Relaxed structures from a DFT study of H on O's site in MgAl2O4 (Fd-3m)

They can include metastable forms and reference structures, such as a clean host or a free molecule. Learned potentials proposed many of the starting structures, and made any amorphous part.

A periodic cell (Al24HMg12O47, charge +1), relaxed in r2SCAN:
84
Lattice="-8.0847 -4.0424 4.0424 -4.0424 4.0424 8.0847 -4.0424 8.0847 -4.0424" pbc="T T T"
Al -4.045 6.054 -2.029
O -5.954 6.166 -1.919
O -9.996 3.932 -0.105
O -4.143 6.168 -0.121
O -5.948 7.97 -0.11
Al -2.023 2.023 0.002
Al -8.088 4.038 0.001
Al -6.048 6.061 -0.016
O -3.929 1.91 0.118
O -6.181 4.158 0.117
O -7.986 5.959 0.131
Mg -7.071 1.006 1.009
Mg -11.143 5.031 0.982
Mg -7.081 9.087 1.004
O -3.929 0.109 1.915
O -10.225 1.899 1.9
O -2.123 1.911 1.916
O -7.989 4.175 1.917
O -6.133 5.959 1.91
Al -2.023 0.002 2.019
Al -4.034 2.017 2.026
Al -6.044 4.034 2.018
Al -7.972 6.058 2.015
O -8.195 -0.11 2.128
O -5.957 2.131 2.129
O -12.229 3.931 2.128
O -4.146 3.926 2.131
H -10.021 6.146 2.104
O -8.245 7.926 2.103
Mg -5.05 -1.006 3.028
Mg -9.099 3.019 3.026
Mg -5.019 7.081 3.038
O -8.189 -1.905 3.936
O -9.997 -0.11 3.929
O -4.159 2.131 3.938
O -5.956 3.944 3.923
O -8.244 6.152 3.881
O -10.02 7.926 3.88
Al -8.089 0.001 4.035
Al -6.066 2.04 4.028
Al -12.125 4.038 4.036
Al -4.037 4.045 4.043
Al -8.089 8.08 4.037
O -10.207 4.174 4.138
O -11.993 5.958 4.138
O -6.192 8.175 4.133
O -7.991 9.979 4.134
O -6.17 0.101 4.173
O -7.972 1.909 4.152
Al -10.11 6.059 4.153
Mg -7.079 5.057 5.046
Mg -11.121 9.087 5.043
Mg -11.115 1.006 5.053
O -12.008 4.159 5.943
O -7.992 8.175 5.933
O -7.951 0.1 5.956
O -6.174 1.952 5.95
O -3.926 4.158 5.954
O -10.215 5.959 5.991
Al -6.069 0.115 6.055
Al -8.097 2.04 6.058
Al -10.106 4.033 6.08
Al -12.14 6.061 6.078
Al -6.066 8.075 6.059
O -9.995 2.131 6.168
O -8.201 3.944 6.169
O -14.044 6.166 6.171
O -5.955 6.171 6.169
O -12.234 7.97 6.176
Mg -9.097 -1.006 7.075
Mg -5.048 3.06 7.076
Mg -9.087 7.08 7.105
O -8.187 2.131 7.965
O -9.993 3.926 7.978
O -12.246 6.168 7.982
Al -10.099 2.018 8.09
Al -8.081 4.045 8.087
Al -14.155 6.054 8.08
O -10.209 0.109 8.196
O -12.007 1.91 8.195
O -6.17 4.158 8.198
O -10.208 1.911 10.001
Al -10.106 0.002 10.101
Al -12.123 2.023 10.101

A periodic cell (Al24HMg12O47, charge -1), relaxed in r2SCAN:
84
Lattice="-8.0847 -4.0424 4.0424 -4.0424 4.0424 8.0847 -4.0424 8.0847 -4.0424" pbc="T T T"
Al -4.053 6.061 -2.024
Al -6.062 8.073 -2.003
O -5.956 6.159 -1.919
O -9.991 3.928 -0.068
O -4.168 6.153 -0.106
O -5.965 7.952 -0.095
Al -2.003 2.019 0.029
Al -8.062 4.013 0.004
Al -6.066 6.041 0.001
O -3.919 1.902 0.136
O -6.136 4.135 0.09
O -7.93 5.899 0.108
H -9.981 6.651 0.883
Mg -7.08 9.086 1.019
Mg -7.06 1.02 1.059
Mg -10.981 5.171 1.176
O -10.233 1.898 1.916
O -2.126 1.908 1.938
O -7.905 4.083 1.901
O -6.171 5.941 1.917
O -3.939 0.095 1.959
Al -4.031 2.019 2.047
Al -6.016 4.06 1.998
O -8.228 -0.11 2.115
O -5.92 2.193 2.099
O -12.239 3.925 2.137
Al -8.13 5.981 2.052
O -8.227 7.91 2.093
O -4.112 3.952 2.15
Mg -9.153 3.1 3.006
Mg -5.073 7.042 3.073
Mg -5.104 -1.022 3.158
O -10.005 -0.104 3.935
O -5.933 3.975 3.936
O -10.017 7.922 3.852
O -8.197 -1.907 3.962
Al -8.094 0.045 4.008
O -6.235 0.34 3.961
Al -6.096 2.12 4.019
O -4.143 2.158 3.95
Al -10.1 5.954 3.97
O -8.137 6.173 3.98
Al -8.111 8.056 4.035
Al -12.141 4.013 4.071
Al -4.014 4.049 4.061
O -7.994 9.968 4.145
O -8.043 1.991 4.171
O -12.064 5.907 4.192
O -6.195 8.19 4.154
O -10.26 4.03 4.274
Mg -11.094 9.046 5.047
Mg -11.096 1.036 5.06
Mg -7.069 5.032 5.098
Al -6.057 -0.011 5.939
O -7.953 0.094 5.915
O -6.175 1.927 5.942
O -10.221 5.926 5.95
O -12.048 4.128 6.009
O -3.928 4.149 5.975
O -7.995 8.185 5.953
Al -8.085 2.03 6.074
Al -10.125 4.019 6.122
Al -12.131 6.035 6.079
Al -14.144 8.082 6.108
Al -6.087 8.071 6.064
O -9.99 2.101 6.242
O -8.197 3.93 6.224
O -14.058 6.167 6.201
O -5.954 6.161 6.2
O -12.231 7.948 6.184
Mg -9.067 -1.014 7.085
Mg -5.054 3.034 7.095
Mg -9.085 7.032 7.068
O -8.175 2.113 7.999
O -9.99 3.925 8.024
O -12.234 6.15 7.987
Al -10.088 2.009 8.133
Al -8.079 4.028 8.132
Al -14.158 6.06 8.101
O -10.19 0.101 8.23
O -12.003 1.907 8.232
O -6.177 4.145 8.22
O -10.207 1.907 10.03
Al -12.12 2.013 10.149

A periodic cell (Al24HMg12O47, atomic moments summing to 0.4 μB), relaxed in r2SCAN:
84
Lattice="-8.0847 -4.0424 4.0424 -4.0424 4.0424 8.0847 -4.0424 8.0847 -4.0424" pbc="T T T"
Al -4.049 6.074 -2.047
O -5.956 6.178 -1.932
O -10.003 3.952 -0.096
O -4.156 6.174 -0.129
O -5.955 7.971 -0.117
Al -2.023 2.03 -0.014
Al -8.078 4.033 -0.008
Al -6.062 6.062 -0.02
O -3.926 1.911 0.112
O -6.156 4.162 0.082
O -7.991 5.938 0.129
Mg -7.077 1.028 1.016
Mg -11.076 5.184 1.046
Mg -7.099 9.071 1.015
O -3.925 0.11 1.919
O -10.236 1.915 1.885
O -2.122 1.917 1.905
O -7.903 4.105 1.895
O -6.143 5.951 1.902
Al -2.011 0.011 2.009
Al -4.026 2.02 2.024
Al -6.019 4.035 1.994
Al -8.012 6.003 2.04
O -8.224 -0.095 2.097
O -5.928 2.149 2.1
O -4.126 3.938 2.124
O -12.217 3.952 2.118
O -8.263 7.886 2.089
H -9.703 5.492 2.415
Mg -5.065 -1.002 3.05
Mg -9.126 3.071 2.994
Mg -5.046 7.073 3.044
O -8.22 -1.894 3.902
O -10.025 -0.095 3.898
O -4.148 2.135 3.932
O -5.937 3.948 3.917
O -8.182 6.163 3.94
O -10.032 7.888 3.859
Al -8.117 0.036 4.005
Al -6.078 2.06 4.009
Al -12.129 4.033 4.044
Al -4.025 4.042 4.038
Al -8.108 8.072 4.014
O -6.214 0.195 4.057
O -7.998 1.969 4.123
O -11.993 5.939 4.131
Al -10.081 6.003 4.109
O -6.201 8.197 4.119
O -8.005 9.979 4.117
O -10.225 4.106 4.217
Mg -11.105 1.027 5.045
Mg -11.107 9.072 5.023
Mg -7.066 5.032 5.056
O -8.066 0.196 5.907
O -6.188 1.927 5.934
O -3.934 4.159 5.946
O -8.002 8.197 5.92
Al -6.146 0.028 5.977
Al -8.113 2.061 6.044
O -12.039 4.163 5.965
O -10.219 5.952 5.978
Al -6.086 8.085 6.035
Al -10.128 4.035 6.101
Al -12.141 6.062 6.059
O -10.021 2.15 6.193
O -8.206 3.949 6.184
O -14.054 6.177 6.165
O -5.971 6.179 6.151
O -12.238 7.972 6.166
Mg -9.071 -1.001 7.056
Mg -5.062 3.049 7.06
Mg -9.077 7.073 7.075
O -8.189 2.135 7.973
O -9.998 3.939 7.995
O -12.25 6.173 7.965
Al -10.097 2.02 8.095
Al -8.084 4.042 8.096
Al -14.168 6.074 8.072
O -10.202 0.11 8.197
O -12.01 1.911 8.196
O -6.176 4.16 8.187
O -10.217 1.917 9.999
Al -10.112 0.011 10.11
Al -12.136 2.03 10.099

A periodic cell (Al24HMg12O47, charge -1), relaxed in r2SCAN:
84
Lattice="-8.0847 -4.0424 4.0424 -4.0424 4.0424 8.0847 -4.0424 8.0847 -4.0424" pbc="T T T"
Al -4.031 6.091 -2.042
Al -6.035 8.106 -2.026
O -5.939 6.195 -1.931
O -9.978 3.962 -0.11
O -4.151 6.17 -0.121
O -5.95 7.98 -0.113
Al -2.004 2.034 -0.005
Al -8.049 4.031 -0.019
Al -6.049 6.068 -0.019
O -3.914 1.924 0.113
O -6.121 4.172 0.057
O -7.958 5.941 0.082
Mg -7.071 1.047 1.039
Mg -7.06 9.111 1.008
Mg -10.987 5.212 1.123
O -3.912 0.123 1.928
O -10.217 1.919 1.898
O -2.115 1.932 1.913
O -7.838 4.106 1.85
O -6.158 5.964 1.888
Al -4.017 2.037 2.025
Al -6.006 4.061 1.985
Al -8.117 6.041 1.983
O -8.214 -0.096 2.105
O -5.904 2.165 2.105
O -12.228 3.959 2.134
O -4.109 3.963 2.126
O -8.164 7.984 2.121
H -9.822 4.858 2.436
Mg -9.154 3.18 2.972
Mg -5.071 7.068 3.048
Mg -5.062 -0.988 3.061
O -8.196 -1.886 3.922
O -10.011 -0.094 3.904
O -4.134 2.157 3.931
O -5.923 3.965 3.923
O -8.224 6.136 3.878
O -9.995 7.948 3.921
Al -8.105 0.063 4.008
O -6.213 0.215 4.046
Al -6.079 2.071 4.022
Al -4.016 4.058 4.043
Al -10.102 5.986 3.994
Al -8.104 8.093 4.007
O -8.009 2.005 4.111
Al -12.128 4.02 4.069
O -11.999 5.929 4.133
O -6.189 8.2 4.142
O -7.978 10.007 4.136
O -10.266 4.05 4.325
Mg -11.077 1.051 5.047
Mg -7.084 5.048 5.039
Mg -11.091 9.094 5.041
O -8.048 0.195 5.902
O -6.18 1.927 5.932
O -7.979 8.198 5.923
Al -6.092 -0.069 5.992
Al -8.089 2.06 6.044
O -12.066 4.175 6.004
O -3.923 4.165 5.951
O -10.218 5.954 5.957
Al -6.075 8.098 6.042
Al -10.133 4.047 6.133
Al -12.122 6.066 6.063
Al -14.139 8.104 6.081
O -10.005 2.147 6.232
O -8.192 3.957 6.203
O -14.035 6.198 6.171
O -5.962 6.177 6.157
O -12.22 7.976 6.158
Mg -9.071 7.068 7.049
Mg -9.053 -0.989 7.057
Mg -5.052 3.044 7.063
O -8.177 2.149 7.987
O -9.987 3.954 8.017
O -12.23 6.177 7.967
Al -10.086 2.028 8.109
Al -8.068 4.054 8.105
Al -14.151 6.09 8.083
O -10.189 0.116 8.207
O -12.004 1.923 8.204
O -6.163 4.167 8.192
O -10.205 1.926 10.005
Al -12.123 2.032 10.114

A periodic cell (Al52HMg26O103, charge +1), relaxed in r2SCAN:
182
Lattice="12.1271 4.0424 0 4.0424 0 12.1271 0 -12.1271 4.0424" pbc="T T T"
Mg 9.106 1.011 1.009
O 1.914 -2.128 1.909
O 9.999 -2.131 1.913
O 4.144 0.136 1.918
O 12.238 0.108 1.907
Al 2.022 -4.04 2.015
Al 8.089 -2.024 2.021
Al 6.086 -0.014 2.017
Al 12.13 2.017 2.02
O 3.931 -4.154 2.13
O 6.171 -1.91 2.128
O 7.984 -0.112 2.128
O 10.223 2.138 2.131
Mg 7.071 -5.053 3.032
Mg 3.034 -1.013 3.033
Mg 11.118 -1.01 3.031
O 6.171 -8.201 3.936
O 3.924 -5.955 3.935
O 12.026 -5.942 3.942
O 2.129 -4.144 3.927
O 10.22 -4.148 3.941
O 7.973 -1.909 3.93
O 6.173 -0.104 3.923
O 12.026 2.138 3.932
Al 8.089 -8.082 4.039
Al 10.102 -6.059 4.045
Al 2.018 -6.041 4.028
Al 4.043 -4.038 4.039
Al 12.124 -4.036 4.041
Al 6.065 -2.021 4.042
Al 8.091 -0.001 4.042
Al 10.112 2.022 4.044
O 1.92 0.136 4.146
O 4.145 -10.207 4.177
O 1.919 -7.981 4.179
O 10.006 -7.969 4.154
O 8.194 -6.172 4.153
O 5.952 -3.932 4.151
O 4.154 -2.125 4.152
O 12.242 -2.131 4.159
O 10.002 0.112 4.153
O 8.203 1.91 4.152
Mg 0.979 -11.149 5.018
Mg 5.045 -7.08 5.046
Mg 5.046 1.005 5.044
Mg 9.086 -3.032 5.054
Mg 13.137 1.012 5.054
O 8.201 -7.97 5.949
O 4.153 -3.925 5.948
O 5.994 -10.212 5.956
O 10 -6.169 5.955
O 1.913 -6.132 5.958
O 12.262 -3.939 5.962
O 5.954 -2.127 5.952
O 8.193 0.111 5.951
O 9.997 1.915 5.954
Al 4.162 -10.111 6.057
H 2.101 -10.027 6.143
O 3.88 -8.246 6.149
Al 10.107 -8.081 6.064
Al 2.015 -7.964 6.059
Al 8.082 -6.062 6.062
Al 6.061 -4.041 6.061
Al 4.046 -2.017 6.064
Al 12.11 -2 6.063
Al 10.102 0.005 6.064
Al 8.084 2.02 6.06
Al 14.146 4.029 6.087
O 12.029 -8.185 6.181
O 6.162 -5.962 6.169
O 7.969 -4.155 6.175
O 2.131 -1.908 6.172
O 10.213 -1.914 6.172
O 3.926 -0.102 6.174
O 12.013 -0.104 6.174
Mg 7.108 -9.086 7.08
Mg 3.039 -5.018 7.082
Mg 11.112 -5.048 7.079
Mg 7.075 -1.009 7.074
O 3.88 -10.02 7.923
O 2.105 -8.246 7.924
O 10.221 -8.187 7.975
O 7.965 -5.961 7.973
O 6.161 -4.159 7.973
O 3.932 -1.909 7.974
O 12.018 -1.914 7.969
O 10.213 -0.113 7.973
Al 4.037 -8.089 8.08
Al 12.125 -8.087 8.088
Al 6.056 -6.068 8.074
Al 8.076 -4.045 8.086
Al 10.1 -2.021 8.086
Al 4.045 -0.001 8.092
Al 12.122 0.004 8.087
Al 14.147 2.022 8.09
Al 2.016 -10.11 8.205
O 5.93 -7.995 8.173
O 4.13 -6.196 8.173
O 12.262 -6.165 8.188
O 9.992 -3.934 8.196
O 8.19 -2.133 8.196
O 5.955 0.112 8.194
O 14.033 0.115 8.197
O 12.235 1.915 8.195
Mg 9.091 -7.074 9.095
Mg 5.055 -3.026 9.098
Mg 13.13 -3.038 9.089
Mg 9.094 1.013 9.088
O 4.13 -7.995 9.972
O 12.242 -7.969 9.994
O 5.937 -6.189 9.98
O 14.041 -6.17 10.037
O 8.188 -3.935 9.996
O 9.995 -2.133 9.997
O 4.157 0.113 10.006
O 12.234 0.11 9.996
O 14.038 1.91 9.997
Al 6.056 -8.094 10.099
Al 4.032 -6.068 10.099
Al 12.111 -6.065 10.128
Al 10.1 -4.042 10.107
Al 8.085 -2.021 10.107
Al 6.068 0.003 10.102
Al 14.145 -0.001 10.105
Al 12.13 2.023 10.102
O 6.163 -9.998 10.204
O 7.965 -8.196 10.205
O 10.215 -5.955 10.213
O 3.932 -4.158 10.206
O 12.02 -4.16 10.215
O 6.176 -1.905 10.22
O 14.254 -1.92 10.206
O 7.978 -0.103 10.22
O 10.212 2.131 10.215
Mg 11.115 -9.093 11.117
Mg 7.063 -5.063 11.106
Mg 11.115 -1.011 11.117
Mg 15.157 3.028 11.114
Mg 3.04 -9.087 11.15
O 7.97 -9.994 12.011
O 6.163 -8.196 12.007
O 14.258 -8.195 12.027
O 3.931 -5.962 12.007
O 12.012 -5.955 12.025
O 10.215 -4.155 12.015
O 7.977 -1.907 12.022
O 6.183 -0.102 12.025
O 14.26 -0.114 12.012
O 12.025 2.132 12.014
Al 6.064 -10.107 12.125
Al 8.079 -8.084 12.12
Al 10.099 -6.064 12.13
Al 4.043 -4.046 12.121
Al 12.124 -4.041 12.132
Al 6.066 -2.026 12.126
Al 14.146 -2.022 12.127
Al 8.089 -0.003 12.123
Al 10.128 2.02 12.111
O 4.156 -10.218 12.244
O 9.991 -7.974 12.234
O 8.188 -6.174 12.233
O 5.954 -3.935 12.232
O 14.036 -3.93 12.244
O 4.155 -2.128 12.236
O 12.236 -2.132 12.237
O 9.995 0.116 12.242
Mg 5.052 -7.073 13.134
Mg 13.138 -7.071 13.147
Mg 9.095 -3.037 13.136
O 5.957 -10.214 14.043
O 8.191 -7.974 14.035
O 9.991 -6.174 14.04
O 12.237 -3.932 14.043
Al 4.046 -10.104 14.15
Al 10.104 -8.083 14.144
Al 8.084 -6.063 14.144
Al 14.149 -4.039 14.154
O 3.94 -8.191 14.265
O 12.015 -8.193 14.26
O 6.17 -5.956 14.258
O 14.264 -5.949 14.265
Mg 7.078 -9.09 15.156

A periodic cell (Al52HMg26O103, charge -1), relaxed in r2SCAN:
182
Lattice="12.1271 4.0424 0 4.0424 0 12.1271 0 -12.1271 4.0424" pbc="T T T"
Al 6.074 2.007 0.011
Mg 9.097 1.01 1
O 1.907 -2.108 1.898
O 9.997 -2.134 1.898
O 4.221 0.037 1.895
O 12.231 0.134 1.894
Al 2.029 -3.994 1.992
Al 8.097 -2.028 2.022
Al 6.096 -0.012 2.014
Al 12.12 2.046 2.008
O 3.944 -4.117 2.126
O 6.204 -1.922 2.135
O 7.998 -0.115 2.137
O 10.204 2.134 2.125
Mg 7.071 -5.048 3.032
Mg 3.011 -0.965 3.024
Mg 11.087 -0.971 3.005
O 6.171 -8.194 3.943
O 1.853 -7.734 3.949
O 3.928 -5.904 3.927
O 12.006 -5.947 3.938
O 2.126 -4.089 3.918
O 10.208 -4.141 3.919
O 7.988 -1.912 3.939
O 6.191 -0.115 3.939
O 11.99 2.121 3.929
Al 8.08 -8.077 4.045
Al 10.119 -6.057 4.047
Al 1.982 -5.955 4.005
Al 4.047 -4.008 4.032
Al 12.124 -4 3.994
Al 6.07 -2.014 4.045
Al 10.091 2.025 4.042
O 4.213 -10.265 4.144
Al 8.087 0 4.052
O 9.983 -7.968 4.154
O 8.192 -6.165 4.154
O 5.959 -3.918 4.154
O 4.156 -2.105 4.153
O 12.171 -2.052 4.16
O 9.985 0.12 4.162
O 8.184 1.914 4.162
O 1.877 -0.006 4.253
H 2.145 -9.52 4.889
Mg 5.027 -7.07 5.038
Mg 9.103 -3.032 5.057
Mg 5.076 0.991 5.08
Mg 13.128 1.043 5.063
Mg 1.15 -10.99 5.194
Al 2.031 -8.101 5.922
O 1.908 -6.154 5.925
O 12.26 -3.942 5.899
O 5.967 -10.24 5.959
O 8.19 -7.972 5.956
O 9.989 -6.164 5.958
O 4.151 -3.921 5.951
O 5.956 -2.126 5.961
Al 12.132 -2.008 6.049
O 8.193 0.112 5.966
O 9.988 1.914 5.964
Al 4.007 -10.184 6.09
O 3.905 -8.253 6.123
Al 10.112 -8.075 6.062
Al 8.08 -6.065 6.06
Al 6.059 -4.038 6.063
Al 4.04 -2.014 6.071
Al 10.105 0.005 6.072
Al 14.132 4.03 6.098
O 12.012 -8.184 6.17
O 6.16 -5.954 6.165
O 7.97 -4.153 6.172
O 2.133 -1.93 6.215
O 10.216 -1.909 6.183
O 3.935 -0.113 6.196
O 12.016 -0.093 6.186
Mg 7.065 -9.1 7.073
Mg 3.025 -5.05 7.063
Mg 11.151 -5.061 7.06
Mg 7.074 -1.009 7.088
O 2.124 -8.235 7.885
Al 2.035 -10.205 7.993
O 4.001 -9.99 8.015
O 10.198 -8.203 7.977
O 7.968 -5.957 7.971
O 6.169 -4.155 7.973
O 3.94 -1.91 7.991
O 12.025 -1.92 7.967
O 10.216 -0.112 7.986
Al 4.023 -8.111 8.065
Al 12.115 -8.101 8.102
Al 6.054 -6.068 8.076
Al 8.087 -4.051 8.079
Al 10.111 -2.028 8.083
Al 4.049 0.002 8.099
Al 12.13 -0.001 8.089
Al 14.156 2.017 8.104
O 5.948 -7.968 8.186
O 4.139 -6.187 8.176
O 12.194 -6.21 8.222
O 10.005 -3.943 8.181
O 8.197 -2.141 8.191
O 5.96 0.119 8.205
O 14.041 0.105 8.203
O 12.239 1.911 8.208
Mg 9.092 -7.073 9.097
Mg 13.161 -3.072 9.055
Mg 5.058 -3.032 9.103
Mg 9.093 1.02 9.107
O 4.139 -7.973 9.988
O 12.207 -7.986 10.037
O 5.946 -6.172 9.99
O 14.034 -6.191 9.981
O 8.193 -3.94 9.987
O 9.999 -2.144 9.987
O 4.157 0.115 9.999
O 12.242 0.108 9.996
O 14.042 1.911 10.009
Al 8.081 -10.098 10.117
Al 6.054 -8.085 10.103
Al 4.036 -6.072 10.098
Al 12.128 -6.077 10.104
Al 10.109 -4.053 10.098
Al 8.083 -2.025 10.099
Al 6.068 0.021 10.127
Al 14.148 -0.006 10.105
Al 12.128 2.026 10.112
O 6.176 -9.992 10.231
O 7.968 -8.187 10.225
O 10.203 -5.954 10.228
O 3.929 -4.161 10.208
O 12.02 -4.157 10.205
O 6.173 -1.898 10.212
O 14.253 -1.925 10.203
O 7.985 -0.119 10.21
O 10.224 2.132 10.218
Mg 3.029 -9.114 11.101
Mg 11.096 -9.102 11.146
Mg 7.069 -5.052 11.117
Mg 11.133 -1.032 11.098
Mg 15.162 3.055 11.127
O 7.974 -9.989 12.027
O 6.163 -8.185 12.019
O 14.258 -8.197 12.039
O 3.934 -5.955 12.013
O 12.011 -5.953 12.02
O 10.216 -4.148 12.013
O 7.982 -1.919 11.999
O 6.187 -0.094 12.032
O 14.256 -0.12 12.01
O 12.022 2.136 12.019
Al 6.061 -10.096 12.145
Al 10.098 -6.063 12.134
Al 4.043 -4.037 12.119
Al 12.127 -4.046 12.117
Al 6.058 -1.99 12.121
Al 14.152 -2.033 12.117
Al 8.114 -0.016 12.119
O 4.15 -10.215 12.243
Al 8.068 -8.082 12.153
O 8.187 -6.17 12.246
O 5.953 -3.902 12.212
O 14.035 -3.943 12.223
O 4.145 -2.126 12.224
O 12.242 -2.139 12.232
O 10.043 0.086 12.227
O 9.978 -7.974 12.257
Mg 13.128 -7.073 13.143
Mg 9.109 -3.012 13.133
Mg 5.062 -7.061 13.158
O 5.955 -10.203 14.044
O 9.986 -6.169 14.046
O 12.238 -3.938 14.031
O 8.167 -7.976 14.073
Al 14.142 -4.051 14.135
Al 4.043 -10.107 14.168
O 3.904 -8.188 14.229
Al 10.082 -8.087 14.166
Al 8.069 -6.049 14.156
O 6.168 -5.861 14.209
O 12.007 -8.189 14.263
O 14.25 -5.957 14.258
Mg 7.013 -9.109 15.283

A periodic cell (Al24HMg12O47, charge +1), relaxed in HSE06:
84
Lattice="-8.0847 -4.0424 4.0424 -4.0424 4.0424 8.0847 -4.0424 8.0847 -4.0424" pbc="T T T"
Al -4.044 6.053 -2.029
O -5.953 6.167 -1.918
O -9.996 3.929 -0.107
O -4.144 6.17 -0.122
O -5.947 7.969 -0.111
Al -2.024 2.023 0.002
Al -8.088 4.038 0.001
Al -6.046 6.061 -0.016
O -3.928 1.909 0.119
O -6.181 4.159 0.119
O -7.984 5.958 0.135
Mg -7.071 1.006 1.01
Mg -11.153 5.02 0.971
Mg -7.081 9.088 1.003
O -3.929 0.11 1.915
O -10.226 1.898 1.898
O -2.125 1.91 1.915
O -7.987 4.178 1.916
O -6.132 5.957 1.909
Al -2.024 0.002 2.019
Al -4.034 2.018 2.026
Al -6.043 4.033 2.019
Al -7.963 6.059 2.016
O -8.196 -0.111 2.129
O -5.956 2.132 2.131
O -12.231 3.929 2.129
O -4.146 3.926 2.131
H -10.035 6.133 2.09
O -8.247 7.924 2.105
Mg -5.049 -1.006 3.029
Mg -9.099 3.021 3.026
Mg -5.018 7.081 3.039
O -8.191 -1.905 3.933
O -9.995 -0.111 3.928
O -4.16 2.131 3.937
O -5.955 3.943 3.922
O -8.246 6.152 3.879
O -10.019 7.925 3.878
Al -8.088 0.001 4.036
Al -6.066 2.041 4.027
Al -12.124 4.038 4.037
Al -4.036 4.045 4.042
Al -8.088 8.079 4.037
O -10.208 4.178 4.139
O -11.989 5.958 4.14
O -6.193 8.175 4.134
O -7.99 9.978 4.134
O -6.169 0.102 4.175
O -7.971 1.909 4.154
Al -10.109 6.059 4.161
Mg -7.079 5.056 5.046
Mg -11.121 9.088 5.044
Mg -11.114 1.006 5.053
O -12.006 4.159 5.944
O -7.991 8.175 5.932
O -7.949 0.102 5.955
O -6.174 1.954 5.95
O -3.925 4.159 5.953
O -10.216 5.958 5.993
Al -6.07 0.124 6.055
Al -8.097 2.041 6.058
Al -10.105 4.033 6.081
Al -12.141 6.061 6.079
Al -6.065 8.074 6.059
O -9.993 2.132 6.168
O -8.202 3.943 6.17
O -14.042 6.167 6.172
O -5.954 6.172 6.17
O -12.235 7.969 6.177
Mg -9.096 -1.006 7.075
Mg -5.048 3.062 7.077
Mg -9.086 7.081 7.107
O -8.188 2.132 7.964
O -9.994 3.926 7.978
O -12.247 6.169 7.981
Al -10.099 2.018 8.09
Al -8.083 4.045 8.088
Al -14.154 6.053 8.08
O -10.21 0.11 8.196
O -12.005 1.909 8.196
O -6.172 4.159 8.2
O -10.209 1.91 10
Al -10.105 0.002 10.1
Al -12.122 2.023 10.1

A periodic cell (Al24HMg12O47, charge -1), relaxed in HSE06:
84
Lattice="-8.0847 -4.0424 4.0424 -4.0424 4.0424 8.0847 -4.0424 8.0847 -4.0424" pbc="T T T"
Al -4.053 6.062 -2.022
Al -6.061 8.073 -2.002
O -5.954 6.159 -1.918
O -9.986 3.924 -0.075
O -4.168 6.154 -0.105
O -5.963 7.951 -0.096
Al -2.004 2.02 0.028
Al -8.06 4.013 0.005
Al -6.066 6.041 0.002
O -3.918 1.901 0.136
O -6.135 4.136 0.094
O -7.927 5.895 0.113
H -9.998 6.655 0.889
Mg -7.08 9.084 1.019
Mg -7.06 1.019 1.056
Mg -10.981 5.169 1.167
O -10.234 1.901 1.914
O -2.127 1.907 1.936
O -7.905 4.086 1.9
O -6.166 5.934 1.916
O -3.938 0.096 1.957
Al -4.033 2.019 2.046
Al -6.018 4.055 2
O -8.229 -0.11 2.117
O -5.92 2.191 2.101
O -12.24 3.923 2.141
O -4.114 3.952 2.149
Al -8.123 5.98 2.057
O -8.232 7.909 2.094
Mg -9.153 3.103 3.008
Mg -5.073 7.042 3.073
Mg -5.106 -1.025 3.163
O -10.005 -0.103 3.933
O -4.141 2.158 3.948
O -5.933 3.969 3.939
O -10.012 7.924 3.854
O -8.203 -1.904 3.953
Al -8.094 0.047 4.008
O -6.237 0.342 3.964
Al -6.095 2.117 4.018
Al -10.097 5.953 3.973
O -8.134 6.173 3.983
Al -8.109 8.053 4.035
Al -12.141 4.014 4.074
Al -4.015 4.048 4.06
O -7.993 9.965 4.147
O -8.043 1.992 4.173
O -12.062 5.906 4.194
O -6.194 8.19 4.155
O -10.261 4.031 4.276
Mg -11.096 9.047 5.046
Mg -11.096 1.035 5.06
Mg -7.067 5.032 5.098
Al -6.059 -0.003 5.939
O -7.952 0.097 5.913
O -6.177 1.932 5.942
O -12.047 4.128 6.011
O -3.927 4.149 5.974
O -10.221 5.925 5.954
O -7.993 8.187 5.953
Al -8.085 2.032 6.073
Al -10.124 4.02 6.12
Al -12.13 6.034 6.078
Al -14.144 8.081 6.105
Al -6.085 8.075 6.063
O -9.99 2.103 6.243
O -8.197 3.931 6.225
O -14.056 6.166 6.201
O -5.954 6.165 6.199
O -12.232 7.946 6.184
Mg -9.066 -1.016 7.085
Mg -5.052 3.036 7.097
Mg -9.084 7.034 7.069
O -8.178 2.114 7.998
O -9.989 3.923 8.021
O -12.234 6.151 7.985
Al -10.089 2.008 8.133
Al -8.08 4.029 8.132
Al -14.157 6.059 8.1
O -10.192 0.1 8.227
O -12.003 1.904 8.229
O -6.178 4.146 8.221
O -10.209 1.905 10.028
Al -12.121 2.013 10.145
